Relaxed structures: La3Pd5Si

In La3Pd5Si, one Pd atom in 20 (12-fold site) was replaced by Ag or Pt. All runs used one cell of 36 atoms, in which the atoms and the lattice relaxed.

La3Pd5Si (C2/m), relaxed in r2SCAN+SOC:
{"group": "C2/m", "cell": {"a": 10.716, "b": 13.202, "c": 7.489, "beta": 134.32}, "sites": [["La", "4i", 0.1176, 0, 0.3677], ["La", "8j", 0.0193, 0.2988, 0.2693], ["Pd", "2b", 0, 0.5, 0], ["Pd", "2d", 0, 0.5, 0.5], ["Pd", "8j", 0.1872, 0.1416, 0.7399], ["Pd", "8j", 0.1873, 0.1416, 0.1347], ["Si", "4i", 0.2114, 0.5, 0.9614]]}

La3Pd5Si (C2/m), relaxed in HSE06:
{"group": "C2/m", "cell": {"a": 10.764, "b": 13.149, "c": 7.519, "beta": 134.3}, "sites": [["La", "4i", 0.1136, 0, 0.3639], ["La", "8j", 0.0171, 0.299, 0.2672], ["Pd", "2b", 0, 0.5, 0], ["Pd", "2d", 0, 0.5, 0.5], ["Pd", "8j", 0.1876, 0.141, 0.1345], ["Pd", "8j", 0.1877, 0.1411, 0.7408], ["Si", "4i", 0.2104, 0.5, 0.9604]]}

Ag substituting for Pd (12-fold site) in La3Pd5Si (C2/m), 1 in 20, relaxed in r2SCAN:
{"group": "C2/m", "cell": {"a": 10.732, "b": 13.198, "c": 10.784, "beta": 91.34}, "sites": [["Ag", "2a", 0, 0, 0], ["La", "4i", 0.0624, 0.5, 0.1839], ["La", "4i", 0.0669, 0, 0.68], ["La", "8j", 0.1158, 0.298, 0.6342], ["La", "8j", 0.1187, 0.2039, 0.137], ["Pd", "2d", 0, 0.5, 0.5], ["Pd", "4i", 0.239, 0, 0.2509], ["Pd", "8j", 0.1187, 0.3525, 0.9301], ["Pd", "8j", 0.1199, 0.1413, 0.4345], ["Pd", "8j", 0.1817, 0.3593, 0.3699], ["Pd", "8j", 0.183, 0.1368, 0.8728], ["Si", "4i", 0.229, 0.5, 0.5203], ["Si", "4i", 0.2424, 0, 0.0253]]}

Ag substituting for Pd (12-fold site) in La3Pd5Si (C2/m), 1 in 20, relaxed in PBEsol:
{"group": "C2/m", "cell": {"a": 10.589, "b": 13.038, "c": 10.647, "beta": 91.06}, "sites": [["Ag", "2a", 0, 0, 0], ["La", "4i", 0.0618, 0.5, 0.1842], ["La", "4i", 0.0661, 0, 0.6807], ["La", "8j", 0.1142, 0.2987, 0.6359], ["La", "8j", 0.1168, 0.2033, 0.1385], ["Pd", "2d", 0, 0.5, 0.5], ["Pd", "4i", 0.2408, 0, 0.2507], ["Pd", "8j", 0.1187, 0.3524, 0.9309], ["Pd", "8j", 0.1196, 0.1426, 0.4341], ["Pd", "8j", 0.182, 0.3588, 0.3697], ["Pd", "8j", 0.1833, 0.1382, 0.8716], ["Si", "4i", 0.2302, 0.5, 0.5199], ["Si", "4i", 0.2415, 0, 0.0235]]}

Ag substituting for Pd (12-fold site) in La3Pd5Si (C2/m), 1 in 20, relaxed in HSE06:
{"group": "C2/m", "cell": {"a": 10.776, "b": 13.153, "c": 10.83, "beta": 91.23}, "sites": [["Ag", "2a", 0, 0, 0], ["La", "4i", 0.0643, 0.5, 0.1822], ["La", "4i", 0.0685, 0, 0.6778], ["La", "8j", 0.1167, 0.298, 0.6331], ["La", "8j", 0.1204, 0.2039, 0.1359], ["Pd", "2d", 0, 0.5, 0.5], ["Pd", "4i", 0.242, 0, 0.2514], ["Pd", "8j", 0.1187, 0.3526, 0.9302], ["Pd", "8j", 0.1203, 0.1405, 0.4346], ["Pd", "8j", 0.182, 0.3601, 0.3703], ["Pd", "8j", 0.1838, 0.135, 0.8734], ["Si", "4i", 0.2282, 0.5, 0.5207], ["Si", "4i", 0.2429, 0, 0.0267]]}

Pt substituting for Pd (12-fold site) in La3Pd5Si (C2/m), 1 in 20, relaxed in r2SCAN:
{"group": "C2/m", "cell": {"a": 10.751, "b": 13.205, "c": 10.678, "beta": 91.57}, "sites": [["La", "4i", 0.067, 0.5, 0.1844], ["La", "4i", 0.067, 0, 0.6868], ["La", "8j", 0.1141, 0.1998, 0.1345], ["La", "8j", 0.1149, 0.2989, 0.6343], ["Pd", "2d", 0, 0.5, 0.5], ["Pd", "4i", 0.2395, 0.5, 0.7491], ["Pd", "8j", 0.12, 0.3606, 0.9343], ["Pd", "8j", 0.1201, 0.141, 0.4314], ["Pd", "8j", 0.1831, 0.3574, 0.3699], ["Pd", "8j", 0.1832, 0.1447, 0.8688], ["Pt", "2a", 0, 0, 0], ["Si", "4i", 0.2277, 0, 0.0171], ["Si", "4i", 0.231, 0.5, 0.5179]]}

Pt substituting for Pd (12-fold site) in La3Pd5Si (C2/m), 1 in 20, relaxed in PBEsol:
{"group": "C2/m", "cell": {"a": 10.615, "b": 13.035, "c": 10.553, "beta": 91.19}, "sites": [["La", "4i", 0.066, 0.5, 0.1851], ["La", "4i", 0.0668, 0, 0.6873], ["La", "8j", 0.1125, 0.1994, 0.1362], ["La", "8j", 0.1134, 0.2991, 0.6358], ["Pd", "2d", 0, 0.5, 0.5], ["Pd", "4i", 0.2422, 0.5, 0.7493], ["Pd", "8j", 0.1196, 0.3592, 0.9337], ["Pd", "8j", 0.1196, 0.1413, 0.432], ["Pd", "8j", 0.183, 0.3567, 0.3694], ["Pd", "8j", 0.1834, 0.1448, 0.869], ["Pt", "2a", 0, 0, 0], ["Si", "4i", 0.2296, 0, 0.0171], ["Si", "4i", 0.231, 0.5, 0.5173]]}

Pt substituting for Pd (12-fold site) in La3Pd5Si (C2/m), 1 in 20, relaxed in r2SCAN+SOC:
{"group": "C2/m", "cell": {"a": 10.741, "b": 13.211, "c": 10.677, "beta": 91.41}, "sites": [["La", "4i", 0.0667, 0, 0.6869], ["La", "4i", 0.0672, 0.5, 0.1842], ["La", "8j", 0.114, 0.2001, 0.1345], ["La", "8j", 0.1149, 0.2987, 0.6343], ["Pd", "2d", 0, 0.5, 0.5], ["Pd", "4i", 0.2391, 0.5, 0.749], ["Pd", "8j", 0.1201, 0.3608, 0.9344], ["Pd", "8j", 0.1201, 0.141, 0.4316], ["Pd", "8j", 0.183, 0.1443, 0.8688], ["Pd", "8j", 0.1833, 0.3577, 0.3698], ["Pt", "2a", 0, 0, 0], ["Si", "4i", 0.2272, 0, 0.0177], ["Si", "4i", 0.2309, 0.5, 0.5181]]}

Pt substituting for Pd (12-fold site) in La3Pd5Si (C2/m), 1 in 20, relaxed in HSE06:
{"group": "C2/m", "cell": {"a": 10.79, "b": 13.162, "c": 10.716, "beta": 91.46}, "sites": [["La", "4i", 0.0686, 0.5, 0.182], ["La", "4i", 0.0692, 0, 0.6849], ["La", "8j", 0.115, 0.1999, 0.1334], ["La", "8j", 0.1161, 0.2989, 0.6332], ["Pd", "2d", 0, 0.5, 0.5], ["Pd", "4i", 0.2402, 0.5, 0.7491], ["Pd", "8j", 0.1206, 0.3616, 0.9347], ["Pd", "8j", 0.1206, 0.1402, 0.4316], ["Pd", "8j", 0.1825, 0.1439, 0.8695], ["Pd", "8j", 0.1833, 0.3581, 0.3701], ["Pt", "2a", 0, 0, 0], ["Si", "4i", 0.2267, 0, 0.0177], ["Si", "4i", 0.2301, 0.5, 0.5185]]}
